Relaxed structures: ScInAl2N4

One point defect at a time was put into ScInAl2N4: N vacancy (next to 3 Al, 1 In and 2 Sc); Sc-on-Al antisite (site 1 of 2); In-on-Al antisite (site 1 of 2). The perfect cell has 32 atoms. Its lattice was held, and the atoms relaxed.

A neutral N vacancy (next to 3 Al, 1 In and 2 Sc) in ScInAl2N4 (P2/m), 32-atom cell, relaxed in PBEsol (GPAW):
31
Lattice="3.4963 0 5.0231 -5.2471 6.1164 0.0019 -5.2471 -6.1164 0.0019" pbc="T T T"
Sc -5.284 0.026 0.036
Sc -5.284 3.032 0.036
In -8.095 1.529 0.179
N -1.711 -3.024 1.417
N -4.36 -1.548 1.368
N -6.958 -0.034 1.419
N -1.695 0.03 1.397
N -4.371 1.529 1.387
N -1.695 3.028 1.397
N -4.36 4.606 1.368
Al -6.089 -1.565 2.499
Al -0.842 -1.494 2.498
Al -3.519 0.037 2.543
Al -6.107 1.529 2.526
Al -3.519 3.021 2.543
Al -3.414 -2.945 2.561
Al -1.007 1.529 2.594
Al -3.414 6.003 2.561
N -5.226 -3.095 3.54
N 0.021 0.037 3.538
N -2.623 -4.587 3.562
N -2.597 -1.498 3.641
N -5.262 -0.031 3.585
N -5.262 3.089 3.585
N -2.597 4.556 3.641
N -2.659 1.529 3.689
Sc -1.757 -2.998 4.969
In -4.381 -1.527 5.02
In 0.866 -1.531 5.019
In 0.888 1.529 4.994
Sc -1.757 6.056 4.969

A neutral N vacancy (next to 3 Al, 1 In and 2 Sc) in ScInAl2N4 (P2/m), 32-atom cell, relaxed in PBE (CP2K):
31
Lattice="3.531 0 5.079 -5.2956 6.1732 -0.0006 -5.2956 -6.1732 -0.0006" pbc="T T T"
Sc -5.346 0.03 0.043
Sc -5.346 3.056 0.043
In -8.195 1.543 0.2
N -1.722 -3.046 1.445
N -4.403 -1.563 1.386
N -7.018 -0.041 1.444
N -1.701 0.033 1.422
N -4.418 1.543 1.409
N -1.701 3.053 1.422
N -4.403 4.65 1.386
Al -6.138 -1.585 2.522
Al -0.842 -1.501 2.523
Al -3.435 -2.954 2.592
Al -3.554 0.045 2.574
Al -6.162 1.543 2.557
Al -1.023 1.543 2.623
Al -3.554 3.042 2.574
Al -3.435 6.041 2.592
N -5.267 -3.128 3.548
N 0.029 0.042 3.548
N -2.635 -4.63 3.587
N -5.31 -0.035 3.604
N -5.31 3.122 3.604
N -2.613 -1.508 3.674
N -2.674 1.543 3.721
N -2.613 4.595 3.674
Sc -1.772 -3.02 5.018
In 0.898 1.543 5.04
Sc -1.772 6.106 5.018
In -4.425 -1.545 5.072
In 0.87 -1.542 5.072

A neutral Sc-on-Al antisite (site 1 of 2) in ScInAl2N4 (P2/m), 32-atom cell, relaxed in PBEsol (GPAW):
{"group": "C2/m", "cell": {"a": 10.494, "b": 12.233, "c": 6.12, "beta": 124.82}, "sites": [["Al", "2c", 0, 0, 0.5], ["Al", "4h", 0, 0.2497, 0.5], ["Al", "8j", 0.2487, 0.1265, 0.5001], ["In", "2a", 0, 0, 0], ["In", "2b", 0, 0.5, 0], ["In", "4g", 0, 0.2476, 0], ["N", "4i", 0.2403, 0, 0.7262], ["N", "4i", 0.2478, 0.5, 0.7392], ["N", "8j", 0.0094, 0.3699, 0.2717], ["N", "8j", 0.0098, 0.1249, 0.2841], ["N", "8j", 0.2381, 0.2512, 0.726], ["Sc", "2d", 0, 0.5, 0.5], ["Sc", "8j", 0.2478, 0.1258, 0.9939]]}

A neutral Sc-on-Al antisite (site 1 of 2) in ScInAl2N4 (P2/m), 32-atom cell, relaxed in PBE (CP2K):
{"group": "C2/m", "cell": {"a": 10.591, "b": 12.346, "c": 6.186, "beta": 124.81}, "sites": [["Al", "2c", 0, 0, 0.5], ["Al", "4h", 0, 0.2496, 0.5], ["Al", "8j", 0.2486, 0.1267, 0.5002], ["In", "2a", 0, 0, 0], ["In", "2b", 0, 0.5, 0], ["In", "4g", 0, 0.2477, 0], ["N", "4i", 0.2396, 0, 0.7253], ["N", "4i", 0.2475, 0.5, 0.7388], ["N", "8j", 0.0103, 0.3696, 0.2741], ["N", "8j", 0.0104, 0.1249, 0.2868], ["N", "8j", 0.2373, 0.2511, 0.7249], ["Sc", "2d", 0, 0.5, 0.5], ["Sc", "8j", 0.2475, 0.1258, 0.9934]]}

A neutral In-on-Al antisite (site 1 of 2) in ScInAl2N4 (P2/m), 32-atom cell, relaxed in PBEsol (GPAW):
{"group": "C2/m", "cell": {"a": 10.494, "b": 12.233, "c": 6.12, "beta": 124.82}, "sites": [["Al", "2c", 0, 0, 0.5], ["Al", "4h", 0, 0.2486, 0.5], ["Al", "8j", 0.2479, 0.1268, 0.5017], ["In", "2a", 0, 0, 0], ["In", "2b", 0, 0.5, 0], ["In", "2d", 0, 0.5, 0.5], ["In", "4g", 0, 0.2456, 0], ["N", "4i", 0.2408, 0, 0.731], ["N", "4i", 0.2472, 0, 0.2629], ["N", "8j", 0.0093, 0.1247, 0.2849], ["N", "8j", 0.0118, 0.3676, 0.2705], ["N", "8j", 0.2382, 0.2511, 0.7275], ["Sc", "8j", 0.2486, 0.1259, 0.996]]}
